Relaxed structures: In4Se3S

In In4Se3S, one In atom in 16 (site 4 of 4) was replaced by Si, Ge or Sn. All runs used one cell of 32 atoms, in which the atoms and the lattice relaxed.

In4Se3S (Pmm2), relaxed in r2SCAN+D3(BJ):
{"group": "Pmm2", "cell": {"a": 3.985, "b": 16.765, "c": 6.9}, "sites": [["In", "2g", 0, 0.0833, 0.6706], ["In", "2g", 0, 0.4172, 0.9999], ["In", "2h", 0.5, 0.083, 0.1621], ["In", "2h", 0.5, 0.4169, 0.5007], ["S", "2h", 0.5, 0.15, 0.8328], ["Se", "2g", 0, 0.1586, 0.3333], ["Se", "2g", 0, 0.3401, 0.6674], ["Se", "2h", 0.5, 0.3408, 0.1665]]}

In4Se3S (Pmm2), relaxed in rVV10:
{"group": "Pmm2", "cell": {"a": 4.087, "b": 16.515, "c": 7.077}, "sites": [["In", "2g", 0, 0.0862, 0.6714], ["In", "2g", 0, 0.4144, 0.9997], ["In", "2h", 0.5, 0.0858, 0.1614], ["In", "2h", 0.5, 0.4141, 0.5008], ["S", "2h", 0.5, 0.1542, 0.833], ["Se", "2g", 0, 0.1628, 0.3333], ["Se", "2g", 0, 0.3354, 0.6674], ["Se", "2h", 0.5, 0.3363, 0.1663]]}

In4Se3S (Pmm2), relaxed in r2SCAN+D3(BJ)-ATM:
{"group": "Pmm2", "cell": {"a": 3.989, "b": 16.845, "c": 6.907}, "sites": [["In", "2g", 0, 0.083, 0.6706], ["In", "2g", 0, 0.4175, 0.9999], ["In", "2h", 0.5, 0.0827, 0.1623], ["In", "2h", 0.5, 0.4172, 0.5006], ["S", "2h", 0.5, 0.1492, 0.8328], ["Se", "2g", 0, 0.1579, 0.3334], ["Se", "2g", 0, 0.3409, 0.6673], ["Se", "2h", 0.5, 0.3415, 0.1665]]}

In4Se3S (Pmm2), relaxed in HSE06+D3(BJ):
{"group": "Pmm2", "cell": {"a": 3.948, "b": 16.271, "c": 6.836}, "sites": [["In", "2g", 0, 0.0852, 0.6712], ["In", "2g", 0, 0.4153, 0.9998], ["In", "2h", 0.5, 0.0849, 0.1615], ["In", "2h", 0.5, 0.415, 0.5009], ["S", "2h", 0.5, 0.1541, 0.8326], ["Se", "2g", 0, 0.1622, 0.3335], ["Se", "2g", 0, 0.3361, 0.6675], ["Se", "2h", 0.5, 0.3369, 0.1664]]}

Si substituting for In (site 4 of 4) in In4Se3S (Pmm2), 1 in 16, spin-polarized, relaxed in r2SCAN+D3(BJ):
32
Lattice="-3.9694 -0.0061 -6.9503 3.9694 -0.0061 -6.9503 0 -16.5542 -0.0141" pbc="T T T"
Se 0.171 -2.491 -11.706
Se 0.062 -14.043 -11.574
Se -0.003 -10.953 -9.273
Se -0.009 -5.579 -9.289
In 0.04 -15.189 -9.18
In 0.038 -1.421 -9.214
S 1.985 -13.967 -8.089
S 1.985 -2.622 -8.108
S -1.985 -14.159 -8.043
S -1.985 -2.395 -7.857
In 0.007 -9.66 -6.973
In 0.011 -6.876 -6.985
Si -1.985 -1.481 -5.888
In 1.985 -1.346 -5.948
In -1.985 -15.391 -5.829
In 1.985 -15.138 -5.848
Se -1.985 -10.923 -5.801
Se 1.985 -10.943 -5.797
Se -1.985 -5.627 -5.812
Se 1.985 -5.587 -5.8
Se -0.171 -2.485 -4.756
Se -0.062 -14.037 -4.624
In -1.985 -9.66 -3.484
In 1.985 -9.662 -3.49
In -1.985 -6.871 -3.489
In 1.985 -6.88 -3.499
Se 0.003 -10.947 -2.323
Se 0.009 -5.573 -2.339
In -0.038 -1.415 -2.264
In -0.04 -15.183 -2.23
In -0.007 -9.654 -0.022
In -0.011 -6.869 -0.035

Si substituting for In (site 4 of 4) in In4Se3S (Pmm2), 1 in 16, spin-polarized, relaxed in rVV10:
32
Lattice="-4.0649 -0.0004 -7.1121 4.0649 -0.0004 -7.1121 0 -16.3914 -0.0012" pbc="T T T"
Se 0.189 -2.532 -11.993
Se 0.067 -13.814 -11.83
Se -0.003 -10.913 -9.498
Se -0.013 -5.442 -9.511
In 0.025 -14.987 -9.375
In 0.029 -1.45 -9.417
S 2.032 -13.774 -8.25
S 2.032 -2.629 -8.263
S -2.032 -13.934 -8.19
S -2.032 -2.44 -7.989
In 0.013 -6.767 -7.154
In 0.008 -9.601 -7.143
In 2.032 -1.35 -6.056
In 2.032 -14.928 -5.954
Si -2.032 -1.491 -6.015
In -2.032 -15.194 -5.941
Se -2.032 -10.883 -5.948
Se 2.032 -10.907 -5.94
Se -2.032 -5.513 -5.949
Se 2.032 -5.462 -5.933
Se -0.189 -2.531 -4.881
Se -0.067 -13.814 -4.718
In -2.032 -9.606 -3.572
In 2.032 -9.609 -3.579
In -2.032 -6.765 -3.568
In 2.032 -6.778 -3.581
Se 0.003 -10.913 -2.385
Se 0.013 -5.441 -2.399
In -0.025 -14.987 -2.263
In -0.029 -1.45 -2.305
In -0.008 -9.601 -0.031
In -0.013 -6.766 -0.042

Ge substituting for In (site 4 of 4) in In4Se3S (Pmm2), 1 in 16, spin-polarized, relaxed in r2SCAN+D3(BJ):
32
Lattice="-3.9838 -0.002 -6.9068 3.9838 -0.002 -6.9068 0 -16.6893 -0.0046" pbc="T T T"
Se 0.017 -14.064 -11.516
Se 0.023 -2.621 -11.523
In -1.992 -9.736 -10.361
In 1.992 -9.734 -10.358
In 1.992 -6.946 -10.358
In 0.004 -15.283 -9.175
Se -0.001 -11.023 -9.21
Se -0.003 -5.656 -9.213
In 0.017 -1.377 -9.172
S 1.992 -14.16 -8.058
S 1.992 -2.529 -8.06
S -1.992 -14.21 -8.042
S -1.992 -2.477 -8.024
In 0.004 -9.73 -6.915
In 0.005 -6.949 -6.917
In -1.992 -15.413 -5.784
In 1.992 -15.284 -5.789
Se -1.992 -11 -5.762
Se 1.992 -11.013 -5.759
Se -1.992 -5.677 -5.764
Se 1.992 -5.665 -5.758
Ge -1.992 -1.536 -5.81
In 1.992 -1.369 -5.806
Se -0.017 -14.062 -4.609
Se -0.023 -2.619 -4.616
In 1.992 -6.948 -3.455
In -0.004 -15.281 -2.268
Se 0.001 -11.021 -2.304
Se 0.003 -5.654 -2.306
In -0.017 -1.375 -2.265
In -0.004 -9.728 -0.009
In -0.005 -6.947 -0.01

Ge substituting for In (site 4 of 4) in In4Se3S (Pmm2), 1 in 16, spin-polarized, relaxed in rVV10:
32
Lattice="-4.075 -0.0013 -7.0591 4.075 -0.0013 -7.0591 0 -16.5428 -0.0032" pbc="T T T"
Se 0.008 -13.869 -11.764
Se 0.038 -2.666 -11.788
In 2.038 -9.687 -10.585
In 2.038 -6.848 -10.583
In 0.005 -15.113 -9.371
Se -0.001 -11.001 -9.413
Se -0.004 -5.533 -9.416
In 0.023 -1.408 -9.365
S -2.038 -14.018 -8.226
S 2.038 -13.976 -8.236
S 2.038 -2.585 -8.237
S -2.038 -2.516 -8.172
In 0.006 -9.681 -7.07
In 0.007 -6.852 -7.071
In -2.038 -15.203 -5.912
In 2.038 -15.118 -5.922
Se -2.038 -10.97 -5.891
Se 2.038 -10.989 -5.889
Se -2.038 -5.564 -5.891
Se 2.038 -5.545 -5.885
Ge -2.038 -1.523 -5.935
In 2.038 -1.4 -5.944
Se -0.008 -13.867 -4.705
Se -0.038 -2.665 -4.729
In 2.038 -9.69 -3.531
In 2.038 -6.853 -3.531
Se 0.001 -11 -2.354
Se 0.004 -5.532 -2.357
In -0.005 -15.112 -2.312
In -0.023 -1.407 -2.306
In -0.006 -9.68 -0.011
In -0.007 -6.851 -0.012

Ge substituting for In (site 4 of 4) in In4Se3S (Pmm2), 1 in 16, spin-polarized, relaxed in r2SCAN+D3(BJ)-ATM:
32
Lattice="-3.9885 -0.0021 -6.9137 3.9885 -0.0021 -6.9137 0 -16.763 -0.0048" pbc="T T T"
Se 0.016 -14.136 -11.526
Se 0.022 -2.622 -11.536
In 1.994 -9.772 -10.369
In 1.994 -6.981 -10.369
In 0.004 -15.356 -9.185
Se -0.001 -11.06 -9.22
Se -0.003 -5.693 -9.222
In 0.017 -1.379 -9.182
S 1.994 -14.235 -8.066
S 1.994 -2.53 -8.068
S -1.994 -14.286 -8.048
S -1.994 -2.477 -8.032
In 0.004 -9.768 -6.923
In 0.005 -6.984 -6.924
In -1.994 -15.485 -5.786
In 1.994 -15.356 -5.794
Se 1.994 -11.05 -5.765
Se -1.994 -11.038 -5.768
Se -1.994 -5.712 -5.769
Se 1.994 -5.702 -5.764
Ge -1.994 -1.538 -5.815
In 1.994 -1.369 -5.813
Se -0.016 -14.134 -4.613
Se -0.022 -2.62 -4.622
In 1.994 -9.773 -3.459
In 1.994 -6.983 -3.459
In -0.004 -15.354 -2.271
Se 0.001 -11.058 -2.306
Se 0.003 -5.691 -2.309
In -0.017 -1.377 -2.268
In -0.004 -9.766 -0.009
In -0.005 -6.982 -0.01

Ge substituting for In (site 4 of 4) in In4Se3S (Pmm2), 1 in 16, spin-polarized, relaxed in HSE06+D3(BJ):
32
Lattice="-3.9419 -0.0036 -6.842 3.9419 -0.0036 -6.842 0 -16.2156 -0.0087" pbc="T T T"
Se 0.024 -13.613 -11.41
Se 0.018 -2.599 -11.41
In 1.971 -6.725 -10.265
In 0.005 -14.817 -9.085
Se -0.002 -10.775 -9.125
Se -0.001 -5.435 -9.127
In 0.019 -1.362 -9.085
S -1.971 -13.751 -7.956
S 1.971 -13.688 -7.984
S -1.971 -2.465 -7.966
S 1.971 -2.525 -7.986
In 0.001 -9.484 -6.853
In 0.003 -6.728 -6.856
Ge -1.971 -1.541 -5.762
In 1.971 -1.353 -5.761
In -1.971 -14.972 -5.728
In 1.971 -14.818 -5.74
Se -1.971 -10.76 -5.711
Se 1.971 -10.762 -5.708
Se -1.971 -5.453 -5.713
Se 1.971 -5.445 -5.71
Se -0.024 -13.609 -4.568
Se -0.018 -2.596 -4.568
In -1.971 -9.487 -3.426
In 1.971 -9.485 -3.425
In 1.971 -6.72 -3.425
Se 0.002 -10.772 -2.283
Se 0.001 -5.431 -2.285
In -0.005 -14.813 -2.243
In -0.019 -1.358 -2.243
In -0.001 -9.481 -0.011
In -0.003 -6.724 -0.014

Sn substituting for In (site 4 of 4) in In4Se3S (Pmm2), 1 in 16, spin-polarized, relaxed in r2SCAN+D3(BJ):
32
Lattice="-4.0007 -0.0072 -6.9411 4.0007 -0.0072 -6.9411 0 -16.7455 -0.0169" pbc="T T T"
Se -0.031 -14.066 -11.551
Se -0.058 -2.708 -11.539
In -2 -9.78 -10.417
In 2 -9.78 -10.416
Se 0 -11.056 -9.257
Se 0.001 -5.711 -9.263
In -0.006 -15.335 -9.23
In 0.01 -1.388 -9.238
S -2 -2.582 -8.215
S -2 -14.23 -8.111
S 2 -14.246 -8.105
S 2 -2.509 -8.104
In 0.001 -9.771 -6.953
In 0.001 -6.989 -6.956
Sn -2 -1.531 -5.862
In -2 -15.298 -5.792
In 2 -15.334 -5.814
Se -2 -11.038 -5.793
Se 2 -11.039 -5.794
Se -2 -5.715 -5.797
Se 2 -5.718 -5.798
In 2 -1.378 -5.829
Se 0.031 -14.059 -4.61
Se 0.058 -2.701 -4.598
In -2 -6.984 -3.477
In 2 -6.982 -3.478
In 0.006 -15.328 -2.288
Se 0 -11.048 -2.316
Se -0.001 -5.703 -2.322
In -0.01 -1.381 -2.297
In -0.001 -9.763 -0.012
In -0.001 -6.982 -0.015

Sn substituting for In (site 4 of 4) in In4Se3S (Pmm2), 1 in 16, spin-polarized, relaxed in rVV10:
32
Lattice="-4.09 -0.0019 -7.0939 4.09 -0.0019 -7.0939 0 -16.5855 -0.0046" pbc="T T T"
Se -0.035 -13.859 -11.796
Se -0.05 -2.745 -11.788
In -2.045 -9.722 -10.641
In 2.045 -9.718 -10.64
In -2.045 -6.881 -10.641
In 2.045 -6.879 -10.64
Se 0.002 -11.021 -9.458
Se 0.002 -5.576 -9.459
In 0.001 -15.147 -9.421
In 0.016 -1.409 -9.423
S -2.045 -14.01 -8.311
S 2.045 -14.034 -8.273
S -2.045 -2.599 -8.349
S 2.045 -2.562 -8.277
In 0.002 -9.712 -7.104
In 0.002 -6.882 -7.104
Sn -2.045 -1.516 -5.968
In 2.045 -1.406 -5.96
In 2.045 -15.154 -5.943
In -2.045 -15.075 -5.941
Se -2.045 -11 -5.919
Se 2.045 -11.006 -5.92
Se -2.045 -5.589 -5.92
Se 2.045 -5.588 -5.92
Se 0.035 -13.857 -4.702
Se 0.05 -2.743 -4.694
Se -0.002 -11.019 -2.364
Se -0.002 -5.574 -2.365
In -0.001 -15.145 -2.327
In -0.016 -1.407 -2.329
In -0.002 -9.71 -0.011
In -0.002 -6.881 -0.01
